Relaxed structures: GeSiO4

In GeSiO4, every Si atom was replaced by Ti, Sn or Hf. Each began in the structure of GeSiO4, and the atoms and the lattice relaxed within its symmetry.

GeSiO4 (F-43m), unstable to distortion according to a learned potential, relaxed in PBEsol (GPAW) (doubtful):
{"group": "F-43m", "cell": {"a": 7.741}, "sites": [["Ge", "4d", 0.25, 0.25, 0.75], ["O", "16e", 0.1207, 0.1207, 0.6207], ["Si", "4b", 0, 0, 0.5]]}

GeTiO4 (F-43m), relaxed in PBEsol (GPAW):
{"group": "F-43m", "cell": {"a": 8.198}, "sites": [["Ge", "4d", 0.25, 0.25, 0.75], ["O", "16e", 0.1265, 0.1265, 0.6265], ["Ti", "4b", 0, 0, 0.5]]}

GeSnO4 (F-43m), unstable to distortion according to a learned potential, relaxed in PBEsol (GPAW):
{"group": "F-43m", "cell": {"a": 8.417}, "sites": [["Ge", "4d", 0.25, 0.25, 0.75], ["O", "16e", 0.1306, 0.1306, 0.6306], ["Sn", "4b", 0, 0, 0.5]]}

GeTiO4 (F-43m), held on the lattice of GeSiO4, relaxed in PBEsol (GPAW) (doubtful):
{"group": "F-43m", "cell": {"a": 7.741}, "sites": [["Ge", "4d", 0.25, 0.25, 0.75], ["O", "16e", 0.1262, 0.1262, 0.6262], ["Ti", "4b", 0, 0, 0.5]]}
